Crystal record: Ta3Ge4Si2 (C222)

The starting structure is that of TaGe2 (P6_222), with 1/3 of the Ge replaced by Si in one ordered arrangement.

The geometry is from PBEsol (GPAW, 450 eV cutoff) under symmetry constraints. Values from the machine-learned potential PET-OMAD-S follow a separate relaxation.

Computing times, on virtual CPUs of a shared server
Method | k-points | One run
PBEsol (GPAW) | 8×8×5 | 2.2 min on 2 CPUs
PET-OMAD-S | n/a | under 1 s on 1 CPU
One run is the wall time to compute the 9-atom cell from scratch, at fixed geometry with those k-points, plus any analysis of its bands, orbitals and charges, which differs between methods.

The density of states is a broadened average over interpolated bands, and can be 20% or more from the value at the Fermi level itself.

The crystal is orthorhombic (C222). Its primitive cell in POSCAR format:
Ta3Ge4Si2
1.0
2.4444 -4.2302 0
2.4444 4.2302 0
0 0 6.6801
Si Ge Ta
2 4 3
Direct
0.8399 0.1601 0
0.1601 0.8399 0
0.1587 0.327 0.6687
0.327 0.1587 0.3313
0.673 0.8413 0.3313
0.8413 0.673 0.6687
0.5 0 0.673
0.5 0.5 0
0 0.5 0.327

Formation energy (eV/atom): PBEsol gives −0.399, PET-OMAD-S gives −0.396
Volume per atom (Å³): PBEsol gives 15.35, PET-OMAD-S gives 15.31
Bulk modulus (GPa): PET-OMAD-S gives 167
Density of states at E_F (states/eV per atom): PBEsol gives 0.38

It has no band gap in PBEsol, and the states at the Fermi level are mainly Ta d.

At 0 K, PET-OMAD-S finds no imaginary vibration in a supercell of 72 atoms.